Relaxed structures: Li2BrI

In Li2BrI, one Br atom in 12 (site 1 of 2) was replaced by Cl or Se. All runs used one cell of 48 atoms, in which the atoms and the lattice relaxed.

Li2BrI (Cm), relaxed in PBEsol:
{"group": "Cm", "cell": {"a": 14.215, "b": 4.309, "c": 7.421, "beta": 100.63}, "sites": [["Br", "2a", 0.1812, 0, 0.0444], ["Br", "2a", 0.4246, 0.5, 0.2845], ["I", "2a", 0.1731, 0.5, 0.5259], ["I", "2a", 0.4292, 0, 0.7965], ["Li", "2a", 0.0007, 0, 0.0026], ["Li", "2a", 0.2335, 0, 0.7399], ["Li", "2a", 0.2444, 0.5, 0.2052], ["Li", "2a", 0.4771, 0, 0.4549]]}

Li2BrI (Cm), relaxed in r2SCAN:
{"group": "Cm", "cell": {"a": 14.364, "b": 4.354, "c": 7.492, "beta": 100.66}, "sites": [["Br", "2a", 0.1812, 0, 0.044], ["Br", "2a", 0.4243, 0.5, 0.2841], ["I", "2a", 0.173, 0.5, 0.5263], ["I", "2a", 0.4294, 0, 0.7968], ["Li", "2a", 0.0007, 0, 0.0026], ["Li", "2a", 0.2338, 0, 0.7401], ["Li", "2a", 0.2442, 0.5, 0.2054], ["Li", "2a", 0.477, 0, 0.4547]]}

Cl substituting for Br (site 1 of 2) in Li2BrI (Cm), 1 in 12, relaxed in HSE06:
48
Lattice="-5.8053 6.5068 -7.347 5.8053 6.5068 7.347 8.5169 6.5068 -7.3713" pbc="T T T"
Li 2.283 10.848 -10.708
Br 2.826 8.676 -9.457
Br 2.784 13.014 -9.433
Li 5.306 8.673 -8.901
Li 5.269 13.014 -8.869
Br -1.181 8.704 -7.681
Br 5.981 10.841 -7.687
Br 5.981 15.187 -7.687
Li 1.35 8.678 -7.377
I 2.084 6.507 -5.864
I 9.249 8.677 -5.869
I 2.073 10.86 -5.875
I 9.303 13.014 -5.881
I 9.249 17.35 -5.869
Li 4.813 6.507 -5.457
Li 4.802 10.839 -5.45
Li 4.802 15.189 -5.45
Li -2.344 8.676 -5.442
I 5.376 4.348 -3.863
I -1.78 6.507 -3.865
I 5.376 8.666 -3.863
I 5.406 13.014 -3.892
Li 8.088 8.672 -3.361
Li 8.119 13.014 -3.377
Li 0.929 6.507 -3.349
Li 0.96 10.831 -3.341
Br 1.491 4.357 -2.076
Br 1.491 8.656 -2.076
Br 8.631 10.844 -2.11
Br 1.477 13.014 -2.09
Li 11.111 10.847 -1.554
Li 3.97 4.447 -1.455
Li 3.97 8.567 -1.455
Li 3.954 13.014 -1.519
Cl 4.631 6.507 -0.323
Br 4.624 10.816 -0.334
Br 11.79 13.014 -0.347
Li -0.001 4.345 -0.01
Li 7.032 6.507 -0.041
Li -0.001 8.668 -0.01
Li 7.156 10.843 -0.03
I 7.879 8.66 1.472
Li 3.544 6.507 1.806
Li 3.461 10.844 1.905
I 4.058 4.351 3.45
I 4.058 8.663 3.45
Li 6.766 8.69 4.006
Li 5.806 6.507 7.333

Cl substituting for Br (site 1 of 2) in Li2BrI (Cm), 1 in 12, relaxed in PBEsol:
48
Lattice="-5.7367 6.4491 -7.256 5.7367 6.4491 7.256 8.4402 6.4491 -7.2989" pbc="T T T"
Li 2.28 10.752 -10.589
Br 2.809 8.599 -9.358
Br 2.767 12.898 -9.333
Li 5.263 8.596 -8.801
Li 5.223 12.898 -8.765
Br -1.165 8.628 -7.598
Br 5.926 10.744 -7.611
Br 5.926 15.053 -7.611
Li 1.341 8.6 -7.305
I 2.07 6.449 -5.803
I 9.162 8.601 -5.819
I 2.058 10.766 -5.817
I 9.22 12.898 -5.83
I 9.162 17.196 -5.819
Li 4.775 6.449 -5.397
Li -2.31 8.598 -5.374
Li 4.761 10.741 -5.392
Li 4.761 15.056 -5.392
I 5.324 4.308 -3.815
I -1.759 6.449 -3.806
I 5.324 8.59 -3.815
I 5.357 12.898 -3.848
Li 8.049 12.898 -3.35
Li 0.93 6.449 -3.312
Li 8.016 8.595 -3.333
Li 0.965 10.733 -3.304
Br 1.48 4.319 -2.058
Br 1.48 8.58 -2.058
Br 8.546 10.748 -2.102
Br 1.466 12.898 -2.075
Li 10.999 10.751 -1.545
Li 3.916 12.898 -1.5
Li 3.93 4.409 -1.432
Li 3.93 8.489 -1.432
Br 11.667 12.898 -0.362
Cl 4.58 6.449 -0.328
Br 4.572 10.72 -0.342
Li 6.954 6.449 -0.062
Li -0.006 4.308 -0.019
Li -0.006 8.591 -0.019
Li 7.078 10.747 -0.049
I 7.795 8.582 1.439
Li 3.511 6.449 1.785
Li 3.426 10.749 1.882
I 4.014 4.313 3.415
I 4.014 8.586 3.415
Li 6.702 8.614 3.952
Li 5.734 6.449 7.232

Cl substituting for Br (site 1 of 2) in Li2BrI (Cm), 1 in 12, relaxed in r2SCAN:
48
Lattice="-5.796 6.5164 -7.3221 5.796 6.5164 7.3221 8.5307 6.5164 -7.368" pbc="T T T"
Li 2.307 10.864 -10.685
Br 2.844 8.689 -9.443
Br 2.804 13.033 -9.419
Li 5.321 8.686 -8.885
Li 5.284 13.033 -8.851
Br -1.176 8.717 -7.663
Br 5.99 10.856 -7.679
Br 5.99 15.21 -7.679
Li 1.356 8.69 -7.372
I 2.091 6.516 -5.861
I 9.257 8.69 -5.876
I 2.08 10.876 -5.873
I 9.313 13.033 -5.889
I 9.257 17.376 -5.876
Li 4.822 6.516 -5.449
Li -2.338 8.688 -5.424
Li 4.81 10.853 -5.443
Li 4.81 15.212 -5.443
I 5.385 4.355 -3.854
I 5.385 8.678 -3.854
I 5.417 13.033 -3.886
I -1.773 6.516 -3.846
Li 8.103 8.685 -3.363
Li 8.135 13.033 -3.38
Li 0.942 6.516 -3.342
Li 0.975 10.846 -3.333
Br 1.498 4.364 -2.076
Br 1.498 8.669 -2.076
Br 8.64 10.86 -2.12
Br 1.485 13.033 -2.09
Li 11.117 10.863 -1.563
Li 3.973 4.453 -1.45
Li 3.973 8.58 -1.45
Li 3.959 13.033 -1.516
Br 11.789 13.033 -0.364
Cl 4.629 6.516 -0.329
Br 4.62 10.832 -0.341
Li 7.031 6.516 -0.063
Li 7.152 10.859 -0.05
Li -0.007 4.352 -0.019
Li -0.007 8.681 -0.019
I 7.876 8.673 1.449
Li 3.542 6.516 1.8
Li 3.458 10.861 1.898
I 4.057 4.357 3.443
I 4.057 8.676 3.443
Li 6.771 8.703 3.989
Li 5.791 6.516 7.299

Se substituting for Br (site 1 of 2) in Li2BrI (Cm), 1 in 12, spin-polarized, relaxed in HSE06:
48
Lattice="-5.8308 6.5592 -7.2545 5.8308 6.5592 7.2545 8.6284 6.5592 -7.3368" pbc="T T T"
Li 2.356 10.925 -10.601
Br 2.887 8.728 -9.381
Br 2.991 13.118 -9.438
Li 5.381 8.717 -8.864
Li 5.436 13.118 -8.791
Br 6.059 10.883 -7.65
Br 6.059 15.353 -7.65
Br -1.14 8.664 -7.553
Li 1.512 13.118 -7.408
Li 1.408 8.733 -7.292
I 9.234 13.118 -5.903
I 2.177 6.559 -5.79
I 9.368 8.74 -5.848
I 2.158 10.934 -5.83
I 9.368 17.497 -5.848
Li 4.903 6.559 -5.39
Li 4.881 10.89 -5.403
Li 4.881 15.347 -5.403
Li -2.355 8.712 -5.348
I 5.438 13.118 -3.888
I 5.456 4.393 -3.785
I -1.703 6.559 -3.785
I 5.456 8.725 -3.785
Li 0.938 10.946 -3.353
Li 8.141 13.118 -3.356
Li 1.022 6.559 -3.275
Li 8.187 8.752 -3.347
Br 1.499 4.33 -2.07
Br 1.499 8.788 -2.07
Br 8.718 10.949 -2.127
Br 1.466 13.118 -2.09
Li 11.212 10.961 -1.61
Li 3.955 13.118 -1.541
Li 3.976 4.279 -1.377
Li 3.976 8.84 -1.377
Se 4.82 6.559 -0.457
Br 11.909 13.118 -0.386
Br 4.691 11.013 -0.298
Li 14.45 13.118 -0.092
Li -0.034 4.327 -0.042
Li -0.034 8.791 -0.042
Li 7.239 10.945 -0.038
I 7.989 8.743 1.424
Li 3.284 6.559 1.749
Li 3.475 10.966 1.906
I 4.046 4.423 3.333
I 4.046 8.695 3.333
Li 6.769 8.732 3.902

Se substituting for Br (site 1 of 2) in Li2BrI (Cm), 1 in 12, spin-polarized, relaxed in PBEsol:
48
Lattice="-5.7694 6.5076 -7.118 5.7694 6.5076 7.118 8.571 6.5076 -7.2256" pbc="T T T"
Li 2.367 10.846 -10.398
Br 3.014 13.015 -9.274
Br 2.883 8.654 -9.234
Li 5.355 8.638 -8.744
Li 5.424 13.015 -8.598
Br 6.016 10.771 -7.524
Br 6.016 15.259 -7.524
Br -1.124 8.586 -7.42
Li 1.515 13.015 -7.283
Li 1.394 8.662 -7.182
I 9.297 8.668 -5.758
I 9.168 13.015 -5.844
I 9.297 17.363 -5.758
I 2.172 6.508 -5.697
I 2.163 10.841 -5.739
Li 4.87 6.508 -5.304
Li 4.854 10.778 -5.297
Li 4.854 15.252 -5.297
Li -2.332 8.625 -5.237
I 5.405 13.015 -3.838
I 5.417 4.388 -3.673
I -1.664 6.508 -3.677
I 5.417 8.628 -3.673
Li 8.136 8.677 -3.28
Li 0.929 10.865 -3.306
Li 8.09 13.015 -3.325
Li 1.046 6.508 -3.199
Br 8.652 10.868 -2.116
Br 1.45 13.015 -2.066
Br 1.487 4.281 -2.047
Br 1.487 8.734 -2.047
Li 11.125 10.885 -1.626
Li 3.912 13.015 -1.528
Li 3.92 4.267 -1.304
Li 3.92 8.748 -1.304
Se 4.812 6.508 -0.515
Br 11.809 13.015 -0.41
Br 4.645 10.937 -0.302
Li -0.046 4.283 -0.056
Li -0.046 8.732 -0.056
Li 7.164 10.86 -0.064
Li 14.321 13.015 -0.124
I 7.932 8.682 1.379
Li 3.276 6.508 1.612
Li 3.438 10.898 1.881
I 4.007 4.403 3.234
I 4.007 8.612 3.234
Li 6.698 8.658 3.812

Se substituting for Br (site 1 of 2) in Li2BrI (Cm), 1 in 12, spin-polarized, relaxed in r2SCAN:
48
Lattice="-5.8239 6.5688 -7.2212 5.8239 6.5688 7.2212 8.6445 6.5688 -7.3243" pbc="T T T"
Li 2.384 10.943 -10.558
Br 2.907 8.738 -9.358
Br 3.016 13.138 -9.403
Li 5.399 8.725 -8.846
Li 5.457 13.138 -8.748
Br 6.068 10.89 -7.631
Br 6.068 15.385 -7.631
Br -1.136 8.673 -7.526
Li 1.515 13.138 -7.387
Li 1.411 8.743 -7.281
I 9.244 13.138 -5.911
I 2.186 6.569 -5.777
I 9.379 8.751 -5.843
I 2.168 10.946 -5.82
I 9.379 17.524 -5.843
Li 4.914 6.569 -5.377
Li 4.891 10.899 -5.386
Li 4.891 15.376 -5.386
Li -2.351 8.718 -5.322
I 5.45 13.138 -3.883
I 5.469 4.405 -3.762
I -1.692 6.569 -3.753
I 5.469 8.733 -3.762
Li 8.159 13.138 -3.361
Li 1.04 6.569 -3.257
Li 8.208 8.763 -3.337
Li 0.948 10.964 -3.344
Br 1.506 4.331 -2.069
Br 1.506 8.806 -2.069
Br 8.731 10.969 -2.137
Br 1.471 13.138 -2.088
Li 11.222 10.981 -1.624
Li 3.956 13.138 -1.543
Li 3.976 4.293 -1.358
Li 3.976 8.845 -1.358
Se 4.823 6.569 -0.468
Br 11.913 13.138 -0.403
Br 4.688 11.033 -0.305
Li -0.041 4.329 -0.054
Li -0.041 8.808 -0.054
Li 7.235 10.963 -0.059
Li 14.453 13.138 -0.121
I 7.992 8.76 1.401
Li 3.286 6.569 1.71
Li 3.473 10.988 1.899
I 4.047 4.432 3.311
I 4.047 8.706 3.311
Li 6.772 8.743 3.877
